Relaxed structures: TaO2F

In TaO2F, a fraction x of the Ta atoms was replaced by Nb. Every composition used one cell of 16 atoms with 4 of these sites, and the atoms and the lattice relaxed.

TaO2F (Imma), relaxed in HSE06 (VASP):
{"group": "Imma", "cell": {"a": 5.613, "b": 7.652, "c": 5.643}, "sites": [["F", "4c", 0.25, 0.25, 0.25], ["O", "4a", 0, 0, 0], ["O", "4d", 0.25, 0.25, 0.75], ["Ta", "4e", 0, 0.25, 0.9707]]}

TaO2F (Imma), relaxed in PBEsol (Quantum ESPRESSO):
{"group": "Imma", "cell": {"a": 5.614, "b": 7.682, "c": 5.638}, "sites": [["F", "4c", 0.25, 0.25, 0.25], ["O", "4a", 0, 0, 0], ["O", "4d", 0.25, 0.25, 0.75], ["Ta", "4e", 0, 0.25, 0.9726]]}

Ta3NbO8F4 (Pmm2), relaxed in HSE06 (VASP):
{"group": "Pmm2", "cell": {"a": 5.614, "b": 7.639, "c": 5.641}, "sites": [["F", "2e", 0.2489, 0, 0.2485], ["F", "2f", 0.2541, 0.5, 0.7503], ["Nb", "1b", 0, 0.5, 0.0378], ["O", "2e", 0.2502, 0, 0.7491], ["O", "2f", 0.2487, 0.5, 0.2531], ["O", "2g", 0, 0.2514, 0.998], ["O", "2h", 0.5, 0.2493, 0.4945], ["Ta", "1a", 0, 0, 0.9697], ["Ta", "1c", 0.5, 0, 0.528], ["Ta", "1d", 0.5, 0.5, 0.4775]]}

Ta3NbO8F4 (Pmm2), relaxed in PBEsol (Quantum ESPRESSO):
{"group": "Pmm2", "cell": {"a": 5.619, "b": 7.671, "c": 5.638}, "sites": [["F", "2e", 0.2486, 0, 0.2478], ["F", "2f", 0.2551, 0.5, 0.7521], ["Nb", "1b", 0, 0.5, 0.0376], ["O", "2e", 0.2504, 0, 0.7484], ["O", "2f", 0.2485, 0.5, 0.2553], ["O", "2g", 0, 0.2512, 0.9965], ["O", "2h", 0.5, 0.2492, 0.4923], ["Ta", "1a", 0, 0, 0.971], ["Ta", "1c", 0.5, 0, 0.5256], ["Ta", "1d", 0.5, 0.5, 0.4814]]}

Ta3NbO8F4 (Pmm2), relaxed in r2SCAN (VASP):
{"group": "Pmm2", "cell": {"a": 5.628, "b": 7.67, "c": 5.648}, "sites": [["F", "2e", 0.2488, 0, 0.248], ["F", "2f", 0.2546, 0.5, 0.7514], ["Nb", "1b", 0, 0.5, 0.0374], ["O", "2e", 0.2503, 0, 0.7485], ["O", "2f", 0.2488, 0.5, 0.2543], ["O", "2g", 0, 0.2511, 0.9974], ["O", "2h", 0.5, 0.2493, 0.4939], ["Ta", "1a", 0, 0, 0.9697], ["Ta", "1c", 0.5, 0, 0.527], ["Ta", "1d", 0.5, 0.5, 0.4789]]}

TaNbO4F2 (Imm2), relaxed in HSE06 (VASP):
{"group": "Imm2", "cell": {"a": 5.618, "b": 7.623, "c": 5.639}, "sites": [["F", "4c", 0.2446, 0.5, 0.7511], ["Nb", "2a", 0, 0, 0.9634], ["O", "4c", 0.2485, 0, 0.7477], ["O", "4d", 0, 0.2478, 0.0076], ["Ta", "2b", 0, 0.5, 0.0237]]}

TaNbO4F2 (Imm2), relaxed in PBEsol (Quantum ESPRESSO):
{"group": "Imm2", "cell": {"a": 5.63, "b": 7.652, "c": 5.638}, "sites": [["F", "4c", 0.2432, 0.5, 0.7502], ["Nb", "2a", 0, 0, 0.9638], ["O", "4c", 0.2481, 0, 0.7463], ["O", "4d", 0, 0.2478, 0.0113], ["Ta", "2b", 0, 0.5, 0.0204]]}

TaNbO4F2 (Imm2), relaxed in r2SCAN (VASP):
{"group": "Imm2", "cell": {"a": 5.637, "b": 7.656, "c": 5.648}, "sites": [["F", "4c", 0.2441, 0.5, 0.7505], ["Nb", "2a", 0, 0, 0.964], ["O", "4c", 0.2485, 0, 0.747], ["O", "4d", 0, 0.248, 0.0091], ["Ta", "2b", 0, 0.5, 0.0227]]}

TaNb3O8F4 (Pmm2), relaxed in PBEsol (Quantum ESPRESSO):
{"group": "Pmm2", "cell": {"a": 5.621, "b": 7.658, "c": 5.634}, "sites": [["F", "2e", 0.2445, 0, 0.2518], ["F", "2f", 0.2523, 0.5, 0.7485], ["Nb", "1b", 0, 0.5, 0.028], ["Nb", "1c", 0.5, 0, 0.5373], ["Nb", "1d", 0.5, 0.5, 0.4716], ["O", "2e", 0.2516, 0, 0.7551], ["O", "2f", 0.2492, 0.5, 0.2496], ["O", "2g", 0, 0.2513, 0.9938], ["O", "2h", 0.5, 0.2488, 0.492], ["Ta", "1a", 0, 0, 0.9815]]}

TaNb3O8F4 (Pmm2), relaxed in r2SCAN (VASP):
{"group": "Pmm2", "cell": {"a": 5.631, "b": 7.66, "c": 5.645}, "sites": [["F", "2e", 0.2451, 0, 0.2514], ["F", "2f", 0.2517, 0.5, 0.7484], ["Nb", "1b", 0, 0.5, 0.0284], ["Nb", "1c", 0.5, 0, 0.5373], ["Nb", "1d", 0.5, 0.5, 0.4696], ["O", "2e", 0.2513, 0, 0.7544], ["O", "2f", 0.2495, 0.5, 0.2491], ["O", "2g", 0, 0.2512, 0.9957], ["O", "2h", 0.5, 0.249, 0.4936], ["Ta", "1a", 0, 0, 0.9792]]}

NbO2F (Imma), relaxed in HSE06 (VASP):
{"group": "Imma", "cell": {"a": 5.607, "b": 7.613, "c": 5.626}, "sites": [["F", "4c", 0.25, 0.25, 0.25], ["Nb", "4e", 0, 0.25, 0.9698], ["O", "4a", 0, 0, 0], ["O", "4d", 0.25, 0.25, 0.75]]}

NbO2F (Imma), relaxed in PBEsol (Quantum ESPRESSO):
{"group": "Imma", "cell": {"a": 5.614, "b": 7.661, "c": 5.631}, "sites": [["F", "4c", 0.25, 0.25, 0.25], ["Nb", "4e", 0, 0.25, 0.9721], ["O", "4a", 0, 0, 0], ["O", "4d", 0.25, 0.25, 0.75]]}

NbO2F (Imma), relaxed in r2SCAN (VASP):
{"group": "Imma", "cell": {"a": 5.628, "b": 7.659, "c": 5.643}, "sites": [["F", "4c", 0.25, 0.25, 0.25], ["Nb", "4e", 0, 0.25, 0.9708], ["O", "4a", 0, 0, 0], ["O", "4d", 0.25, 0.25, 0.75]]}
